Relaxed structures: CuGaBr4

The amount of Sn in CuGaBr4 was varied, by putting it in place of one Ga atom in cells of 48 and 30 atoms. In each cell the atoms and the lattice relaxed.

CuGaBr4 (I-4), relaxed in r2SCAN+rVV10 (doubtful: it relaxed to a cell whose proportions differ from the given one's by over 8%):
{"group": "I-4", "cell": {"a": 5.597, "c": 10.665}, "sites": [["Br", "8g", 0.2379, 0.7513, 0.375], ["Cu", "2a", 0, 0, 0], ["Ga", "2c", 0, 0.5, 0.25]]}

CuGaBr4 (I-4), relaxed in r2SCANh:
{"group": "I-4", "cell": {"a": 5.813, "c": 10.61}, "sites": [["Br", "8g", 0.2349, 0.7362, 0.375], ["Cu", "2a", 0, 0, 0], ["Ga", "2c", 0, 0.5, 0.25]]}

Sn substituting for Ga in CuGaBr4 (I-4), 12.5% Sn, spin-polarized, relaxed in HSE06:
{"group": "I-4", "cell": {"a": 12.242, "c": 21.274}, "sites": [["Br", "8g", 0.1062, 0.883, 0.8125], ["Br", "8g", 0.1071, 0.8831, 0.3132], ["Br", "8g", 0.1079, 0.3835, 0.3124], ["Br", "8g", 0.1241, 0.3695, 0.819], ["Br", "8g", 0.1292, 0.6429, 0.9344], ["Br", "8g", 0.1313, 0.1468, 0.4405], ["Br", "8g", 0.1331, 0.8642, 0.0584], ["Br", "8g", 0.1365, 0.6415, 0.4372], ["Cu", "8g", 0.0008, 0.7479, 0.3756], ["Cu", "8g", 0.008, 0.2427, 0.8774], ["Ga", "2c", 0, 0.5, 0.25], ["Ga", "4e", 0, 0, 0.2505], ["Ga", "8g", 0.2455, 0.749, 0.9978], ["Sn", "2d", 0, 0.5, 0.75]]}

Sn substituting for Ga in CuGaBr4 (I-4), 12.5% Sn, spin-polarized, relaxed in PBEsol:
{"group": "I-4", "cell": {"a": 11.565, "c": 21.194}, "sites": [["Br", "8g", 0.1148, 0.3798, 0.0634], ["Br", "8g", 0.1168, 0.38, 0.5646], ["Br", "8g", 0.1175, 0.8799, 0.5632], ["Br", "8g", 0.1218, 0.3673, 0.3093], ["Br", "8g", 0.1241, 0.1346, 0.1834], ["Br", "8g", 0.1271, 0.6381, 0.6904], ["Br", "8g", 0.1311, 0.8661, 0.3134], ["Br", "8g", 0.1347, 0.1379, 0.9297], ["Cu", "8g", 0.001, 0.2472, 0.6259], ["Cu", "8g", 0.0113, 0.7424, 0.1264], ["Ga", "2b", 0, 0, 0.5], ["Ga", "4f", 0, 0.5, 0.501], ["Ga", "8g", 0.2445, 0.2493, 0.2478], ["Sn", "2a", 0, 0, 0]]}

Sn substituting for Ga in CuGaBr4 (I-4), 12.5% Sn, spin-polarized, relaxed in r2SCAN:
{"group": "I-4", "cell": {"a": 11.655, "c": 21.469}, "sites": [["Br", "8g", 0.1144, 0.3813, 0.063], ["Br", "8g", 0.1157, 0.3812, 0.5635], ["Br", "8g", 0.1169, 0.8814, 0.5624], ["Br", "8g", 0.1236, 0.3655, 0.3085], ["Br", "8g", 0.1265, 0.1351, 0.184], ["Br", "8g", 0.1279, 0.6382, 0.6911], ["Br", "8g", 0.1324, 0.8662, 0.3125], ["Br", "8g", 0.135, 0.1362, 0.9305], ["Cu", "8g", 0.0004, 0.2476, 0.6255], ["Cu", "8g", 0.0112, 0.7424, 0.1269], ["Ga", "2b", 0, 0, 0.5], ["Ga", "4f", 0, 0.5, 0.5006], ["Ga", "8g", 0.2455, 0.2488, 0.2477], ["Sn", "2a", 0, 0, 0]]}

Sn substituting for Ga in CuGaBr4 (I-4), 12.5% Sn, spin-polarized, relaxed in r2SCANh:
{"group": "I-4", "cell": {"a": 11.667, "c": 21.418}, "sites": [["Br", "8g", 0.1149, 0.3823, 0.0628], ["Br", "8g", 0.1159, 0.3823, 0.5631], ["Br", "8g", 0.1168, 0.8824, 0.5623], ["Br", "8g", 0.1249, 0.3647, 0.3088], ["Br", "8g", 0.1282, 0.1343, 0.1846], ["Br", "8g", 0.1293, 0.6376, 0.6907], ["Br", "8g", 0.1328, 0.8652, 0.3124], ["Br", "8g", 0.133, 0.1346, 0.931], ["Cu", "8g", 0.0005, 0.2479, 0.6254], ["Cu", "8g", 0.0084, 0.7429, 0.1271], ["Ga", "2b", 0, 0, 0.5], ["Ga", "4f", 0, 0.5, 0.5004], ["Ga", "8g", 0.2459, 0.2488, 0.248], ["Sn", "2a", 0, 0, 0]]}

Sn substituting for Ga in CuGaBr4 (I-4), 20% Sn, spin-polarized, relaxed in HSE06 (doubtful: two programs disagree under PBEsol):
{"group": "I-4", "cell": {"a": 13.722, "c": 10.718}, "sites": [["Br", "8g", 0.0393, 0.8466, 0.1414], ["Br", "8g", 0.0456, 0.3478, 0.8914], ["Br", "8g", 0.0636, 0.8574, 0.6178], ["Br", "8g", 0.067, 0.3369, 0.3733], ["Br", "8g", 0.2331, 0.7659, 0.8762], ["Cu", "2b", 0, 0, 0.5], ["Cu", "8g", 0.095, 0.71, 0.0099], ["Ga", "8g", 0.1013, 0.1968, 0.2544], ["Sn", "2d", 0, 0.5, 0.75]]}

Sn substituting for Ga in CuGaBr4 (I-4), 20% Sn, spin-polarized, relaxed in PBEsol (doubtful: two programs disagree under PBEsol):
{"group": "I-4", "cell": {"a": 12.945, "c": 10.711}, "sites": [["Br", "8g", 0.0473, 0.1464, 0.8585], ["Br", "8g", 0.055, 0.66, 0.104], ["Br", "8g", 0.0566, 0.1493, 0.3835], ["Br", "8g", 0.0615, 0.6565, 0.6256], ["Br", "8g", 0.2377, 0.2414, 0.1225], ["Cu", "2b", 0, 0, 0.5], ["Cu", "8g", 0.0926, 0.2893, 0.9904], ["Ga", "8g", 0.1015, 0.8039, 0.7458], ["Sn", "2c", 0, 0.5, 0.25]]}

Sn substituting for Ga in CuGaBr4 (I-4), 20% Sn, spin-polarized, relaxed in r2SCAN (doubtful: two programs disagree under PBEsol):
{"group": "I-4", "cell": {"a": 13.051, "c": 10.846}, "sites": [["Br", "8g", 0.0442, 0.1464, 0.8582], ["Br", "8g", 0.0542, 0.6591, 0.1053], ["Br", "8g", 0.0579, 0.1492, 0.3825], ["Br", "8g", 0.062, 0.658, 0.6275], ["Br", "8g", 0.237, 0.2415, 0.125], ["Cu", "2b", 0, 0, 0.5], ["Cu", "8g", 0.092, 0.2889, 0.9898], ["Ga", "8g", 0.1025, 0.804, 0.7457], ["Sn", "2c", 0, 0.5, 0.25]]}

Sn substituting for Ga in CuGaBr4 (I-4), 20% Sn, spin-polarized, relaxed in r2SCAN+rVV10 (doubtful: it relaxed to a cell whose proportions differ from the given one's by over 8%):
{"group": "I-4", "cell": {"a": 12.551, "c": 10.878}, "sites": [["Br", "8g", 0.0463, 0.1418, 0.8626], ["Br", "8g", 0.0535, 0.6552, 0.6274], ["Br", "8g", 0.0542, 0.1548, 0.3805], ["Br", "8g", 0.0597, 0.6625, 0.1061], ["Br", "8g", 0.2448, 0.2475, 0.1274], ["Cu", "2b", 0, 0, 0.5], ["Cu", "8g", 0.0952, 0.2914, 0.9913], ["Ga", "8g", 0.1027, 0.8035, 0.7471], ["Sn", "2c", 0, 0.5, 0.25]]}

Sn substituting for Ga in CuGaBr4 (I-4), 20% Sn, spin-polarized, relaxed in r2SCANh:
{"group": "I-4", "cell": {"a": 13.057, "c": 10.809}, "sites": [["Br", "8g", 0.0429, 0.1468, 0.8604], ["Br", "8g", 0.0535, 0.6576, 0.1076], ["Br", "8g", 0.0588, 0.1494, 0.3813], ["Br", "8g", 0.06, 0.6587, 0.6274], ["Br", "8g", 0.2391, 0.2409, 0.1259], ["Cu", "2b", 0, 0, 0.5], ["Cu", "8g", 0.0946, 0.2905, 0.9905], ["Ga", "8g", 0.102, 0.8034, 0.7462], ["Sn", "2c", 0, 0.5, 0.25]]}
